Relaxed structures: MgAl4

Films of MgAl4 with (10-11) faces were cut to different thicknesses. Each has the bulk's composition, and bare surfaces. Indices refer to the conventional cell of the ordered crystal (R-3m). On the cubic axes of the simpler crystal in which Al and Mg aren't told apart, (10-11) is of the type {733}. The in-plane lattice was held at the bulk's, and all atoms relaxed.

The (10-11) surface of MgAl4 (R-3m), 5.0 Å film, relaxed in PBE (VASP):
10
Lattice="12.0346 0.0001 0 -0.3544 2.8991 0 0 0 17.5579" pbc="T T F"
Al 8.154 2.468 6.77
Mg 5.948 0.727 7.317
Al 0.977 1.591 7.542
Al 10.607 2.768 7.578
Al 3.482 1.897 8.327
Al 8.553 1.046 9.231
Al 1.427 0.174 9.98
Al 11.058 1.352 10.016
Mg 6.087 2.215 10.241
Al 3.881 0.474 10.788

The (10-11) surface of MgAl4 (R-3m), 7.6 Å film, relaxed in PBE (VASP):
15
Lattice="12.0346 0.0001 0 -0.3544 2.8991 0 0 0 20.0813" pbc="T T F"
Al 8.242 2.479 6.909
Al 1.029 1.597 7.071
Mg 5.967 0.73 7.286
Al 10.674 2.776 8.037
Al 3.445 1.892 8.33
Al 8.589 1.05 9.318
Al 1.392 0.17 9.569
Mg 6.017 2.207 10.041
Al 10.997 1.344 10.512
Al 3.801 0.465 10.763
Al 8.59 2.521 11.752
Al 1.361 1.638 12.045
Mg 6.422 0.785 12.795
Al 11.005 2.817 13.01
Al 3.793 1.935 13.172

The (10-11) surface of MgAl4 (R-3m), 10.1 Å film, relaxed in PBE (VASP):
20
Lattice="12.0346 0.0001 0 -0.3544 2.8991 0 0 0 22.6046" pbc="T T F"
Al 8.355 2.493 6.852
Mg 6.013 0.735 7.219
Al 1.121 1.608 7.164
Al 10.77 2.788 8.039
Al 3.505 1.9 8.456
Al 8.663 1.059 9.239
Al 1.44 0.176 9.604
Mg 6.054 2.211 9.958
Al 11.028 1.348 10.556
Al 3.84 0.469 10.928
Al 8.549 2.516 11.677
Al 1.361 1.638 12.049
Mg 6.335 0.774 12.647
Al 10.949 2.81 13.001
Al 3.726 1.927 13.366
Al 8.884 1.086 14.149
Al 1.619 0.198 14.566
Al 11.269 1.378 15.441
Mg 6.376 2.251 15.385
Al 4.034 0.493 15.752
